Relaxed structures: Hf2Zr3TiN6

One point defect at a time was put into Hf2Zr3TiN6: Ti vacancy; Hf vacancy (site 2 of 2). The perfect cell has 48 atoms. Its lattice was held, and the atoms relaxed.

A neutral Ti vacancy in Hf2Zr3TiN6 (P3m1), 48-atom cell, relaxed in PBEsol (VASP):
{"group": "P3m1", "cell": {"a": 6.338, "c": 15.526}, "sites": [["Hf", "1a", 0, 0, 0.7504], ["Hf", "1b", "1/3", "2/3", 0.0864], ["Hf", "3d", 0.328, 0.164, 0.0954], ["Hf", "3d", 0.5001, 0.0003, 0.7506], ["N", "1a", 0, 0, 0.0112], ["N", "1a", 0, 0, 0.4924], ["N", "1b", "1/3", "2/3", 0.3231], ["N", "1b", "1/3", "2/3", 0.832], ["N", "1c", "2/3", "1/3", 0.1722], ["N", "1c", "2/3", "1/3", 0.6685], ["N", "3d", 0.0054, 0.5027, 0.4931], ["N", "3d", 0.1671, 0.3341, 0.6688], ["N", "3d", 0.1742, 0.3483, 0.1686], ["N", "3d", 0.334, 0.167, 0.8319], ["N", "3d", 0.3501, 0.175, 0.3266], ["N", "3d", 0.5024, 0.0049, 0.0098], ["Ti", "3d", 0.5019, 0.0039, 0.2506], ["Zr", "1b", "1/3", "2/3", 0.579], ["Zr", "1c", "2/3", "1/3", 0.4149], ["Zr", "1c", "2/3", "1/3", 0.9211], ["Zr", "3d", 0.1641, 0.3281, 0.4039], ["Zr", "3d", 0.166, 0.3321, 0.9203], ["Zr", "3d", 0.3321, 0.166, 0.58]]}

A neutral Hf vacancy (site 2 of 2) in Hf2Zr3TiN6 (P3m1), 48-atom cell, relaxed in PBEsol (VASP):
{"group": "P3m1", "cell": {"a": 6.338, "c": 15.526}, "sites": [["Hf", "1b", "1/3", "2/3", 0.0897], ["Hf", "3d", 0.0001, 0.5, 0.7507], ["Hf", "3d", 0.3326, 0.1663, 0.0902], ["N", "1a", 0, 0, 0.0075], ["N", "1a", 0, 0, 0.4962], ["N", "1b", "1/3", "2/3", 0.3239], ["N", "1b", "1/3", "2/3", 0.8316], ["N", "1c", "2/3", "1/3", 0.1711], ["N", "1c", "2/3", "1/3", 0.6695], ["N", "3d", 0.0031, 0.5016, 0.0073], ["N", "3d", 0.1667, 0.3334, 0.1712], ["N", "3d", 0.1742, 0.3484, 0.6651], ["N", "3d", 0.3335, 0.1668, 0.3238], ["N", "3d", 0.3481, 0.1741, 0.8358], ["N", "3d", 0.5018, 0.0036, 0.4961], ["Ti", "1a", 0, 0, 0.2501], ["Ti", "3d", 0.0001, 0.5, 0.2502], ["Zr", "1b", "1/3", "2/3", 0.5765], ["Zr", "1c", "2/3", "1/3", 0.4094], ["Zr", "1c", "2/3", "1/3", 0.9241], ["Zr", "3d", 0.1635, 0.3271, 0.9163], ["Zr", "3d", 0.1663, 0.3326, 0.4088], ["Zr", "3d", 0.3276, 0.1638, 0.5845]]}
